Computed properties of SrPbNd4O8 (Amm2)

SrPbNd4O8 was modelled from SrLa2O4 (Cmcm) by replacing 50% of the Sr by Pb in an ordered pattern, then replacing La by Nd.

Method
We optimised the atoms and lattice with plane-wave PBE, keeping the symmetry. We then ran the hybrid HSE06 on the result. For comparison we relaxed it with the machine-learned potential MACE-MPA-0.

Computing times, on virtual CPUs of a shared Intel Xeon (Granite Rapids) server
Method | k-points | One run
PBE | 7×7×2 | 2.1 min on 8 CPUs
r2SCAN | 7×7×2 | 12 min on 4 CPUs
HSE06 | 4×4×1 | 15 min on 2 CPUs
MACE-MPA-0 | n/a | under 1 s on 1 CPU
One run is the wall time to compute the 14-atom cell from scratch, at fixed geometry with those k-points, plus any analysis of its bands, orbitals and charges, which differs between methods.

Spin-orbit coupling is left out of the properties listed below, though the crystal holds Pb. PBE: Without U the 4f levels lie too near the Fermi level. HSE06: An open 4f shell can settle in one of several states, which need not be the lowest. Bulk SrPbNd4O8 was computed with parallel spins. At its relaxed geometry under PBE, one antiparallel start ends within 15 meV per magnetic atom, so the true order is left open.

Structure
data_SrPbNd4O8
_symmetry_space_group_name_H-M 'Amm2'
_symmetry_Int_Tables_number 38
_cell_length_a 11.445
_cell_length_b 3.523
_cell_length_c 11.649
_cell_angle_alpha 90
_cell_angle_beta 90
_cell_angle_gamma 90
loop_
_atom_site_label
_atom_site_fract_x
_atom_site_fract_y
_atom_site_fract_z
O1 0.2466 0 0.9993
O2 0.5 0 0.4658
O3 0.1388 0 0.2654
O4 0 0 0.5367
O5 0.349 0 0.7405
Pb1 0.5 0 0.1043
Sr1 0 0 0.8884
Nd1 0.3182 0 0.3656
Nd2 0.1756 0 0.6316

Stability
At 0 K, MACE-MPA-0 finds a vibration that is very soft or unstable.

Properties
Property | PBE | HSE06 | MACE-MPA-0
Band gap (eV) | 0.54 | 3.97 | n/a
Formation energy (eV/atom) | −2.874 | n/a | −3.008
Spin moment per atom (μB) | 0.86 | 0.86 | n/a
Volume per atom (Å³) | 16.77 | n/a | 17.23